Crystal record: Zr2BiSb3 (Fmm2)

This crystal was derived from Ti2BiSb3 (Fmm2) by replacing Ti by Zr.

How was it computed?
Structure relaxed by r2SCAN in the program VASP. Also run on that structure: the hybrid HSE06 (VASP). Relaxed separately: PBEsol (VASP) and the machine-learned potential MACE-MPA-0.

Computing times, on virtual CPUs of a shared Intel Xeon server
Method | k-points | One run
r2SCAN (VASP) | 8×8×8 | not given
r2SCAN (GPAW) | 8×8×8 | 5.9 min on 8 CPUs
PBEsol (VASP) | 8×8×8 | not given
MS1 (VASP) | 8×8×8 | not given
HSE06 (VASP) | 6×6×6 | not given
MACE-MPA-0 | n/a | under 1 s on 1 CPU
One run is the wall time to compute the 6-atom cell from scratch, at fixed geometry with those k-points, plus any analysis of its bands, orbitals and charges, which differs between methods. HSE06 (VASP) takes its exact exchange from every second k-point along each axis.

HSE06 tends to make a metal's bands too wide and its moments too large, so a GGA is often nearer to measurement. The density of states is a broadened average over interpolated bands, and can be 20% or more from the value at the Fermi level itself.

Where are the atoms?
The crystal is orthorhombic (Fmm2). Its primitive cell in extended XYZ format, in Å:
6
Lattice="-4.2174 2.5426 4.8492 1.6208 2.6884 4.8492 -2.5966 5.231 0" pbc="T T T"
Zr -3.895 7.847 9.698
Zr -1.298 2.616 4.849
Sb -2.597 5.231 3.93
Sb -3.834 5.977 7.273
Sb -1.359 4.485 7.273
Bi -2.597 5.231 1.015

What does the calculation predict?
Property | r2SCAN | HSE06 | PBEsol | MACE-MPA-0
Formation energy (eV/atom) | −0.533 | n/a | −0.540 | −0.452
Volume per atom (Å³) | 24.99 | n/a | 24.09 | 25.19
Bulk modulus (GPa) | n/a | n/a | n/a | 82
Density of states at E_F (states/eV per atom) | 0.20 | 0.13 | 0.23 | n/a

It has no band gap in r2SCAN, and the states at the Fermi level are mainly Zr d and Sb p. It has none in HSE06 either.

What is known of its stability?
At 0 K, MACE-MPA-0 finds no imaginary vibration in a supercell of 48 atoms.